Computed properties of CaSc2PdPt (Cmcm)

CaSc2PdPt was built from CaMg2Pt2 (I4/mmm) by replacing 50% of the Pt by Pd in an ordered pattern, then replacing Mg by Sc.

r2SCAN: meta-GGA DFT (our DFT code), gave the structure
HSE06: hybrid DFT (our DFT code), relaxed for itself
PBEsol: plane-wave DFT (our DFT code), relaxed for itself
PET-MAD-S 1.6: machine-learned potential, relaxed for itself

Computing times, on virtual CPUs of a shared Intel Xeon server
Method | k-points | One run
r2SCAN (our DFT code) | 6×6×6 | 3.1 min on 2 CPUs
PBEsol (our DFT code) | 6×6×6 | 3.4 min on 4 CPUs
MVS (VASP) | 6×6×6 | not given
r2SCAN+rVV10 (our DFT code) | 6×6×6 | 4 min on 1 CPU
HSE06 (our DFT code) | 6×6×6 | 2.3 min on 12 CPUs
PET-MAD-S 1.6 | n/a | under 1 s on 1 CPU
One run is the wall time to compute the 10-atom cell from scratch, at fixed geometry with those k-points, plus any analysis of its bands, orbitals and charges, which differs between methods.

HSE06 tends to make a metal's bands too wide and its moments too large, so a GGA is often nearer to measurement. The density of states is a broadened average over interpolated bands, and can be 20% or more from the value at the Fermi level itself.

Property | Method and value
Formation energy (eV/atom) | r2SCAN gives −0.881, HSE06 gives −0.926, PBEsol gives −0.793, PET-MAD-S 1.6 gives −0.859
Volume per atom (Å³) | r2SCAN gives 22.57, HSE06 gives 22.81, PBEsol gives 21.98, PET-MAD-S 1.6 gives 22.61
Bulk modulus (GPa) | PET-MAD-S 1.6 gives 77
Density of states at E_F (states/eV per atom) | r2SCAN gives 0.68, HSE06 gives 0.56, PBEsol gives 0.71
Highest phonon at Γ (cm⁻¹) | r2SCAN gives 303, PBEsol gives 304, PET-MAD-S 1.6 gives 290

It has no band gap in r2SCAN. It has none in HSE06 either.

At 0 K, r2SCAN finds no imaginary vibration at the zone centre.

data_CaSc2PdPt
_symmetry_space_group_name_H-M 'Cmcm'
_symmetry_Int_Tables_number 63
_cell_length_a 6.24
_cell_length_b 11.58
_cell_length_c 6.247
_cell_angle_alpha 90
_cell_angle_beta 90
_cell_angle_gamma 90
loop_
_atom_site_label
_atom_site_fract_x
_atom_site_fract_y
_atom_site_fract_z
Sc1 0.2484 0 0
Ca1 0 0.7491 0.25
Pt1 0 0.1333 0.25
Pd1 0 0.3633 0.25